Relaxed structures: InGaSb2

Hydrostatic pressure was applied to InGaSb2. The atoms and the lattice relaxed at each pressure.

InGaSb2 (R3m), at 1.5 GPa, relaxed in PBE (GPAW):
{"group": "R3m", "cell": {"a": 4.482, "c": 22.006}, "sites": [["Ga", "3a", 0, 0, 0.5003], ["In", "3a", 0, 0, 0.9993], ["Sb", "3a", 0, 0, 0.3795], ["Sb", "3a", 0, 0, 0.8709]]}

InGaSb2 (R3m), at 3 GPa, relaxed in PBE (GPAW):
{"group": "R3m", "cell": {"a": 4.438, "c": 21.805}, "sites": [["Ga", "3a", 0, 0, 0.5004], ["In", "3a", 0, 0, 0.9991], ["Sb", "3a", 0, 0, 0.3796], ["Sb", "3a", 0, 0, 0.8708]]}

InGaSb2 (R3m), at 6 GPa, relaxed in PBE (GPAW):
{"group": "R3m", "cell": {"a": 4.363, "c": 21.472}, "sites": [["Ga", "3a", 0, 0, 0.5007], ["In", "3a", 0, 0, 0.9988], ["Sb", "3a", 0, 0, 0.3799], ["Sb", "3a", 0, 0, 0.8707]]}
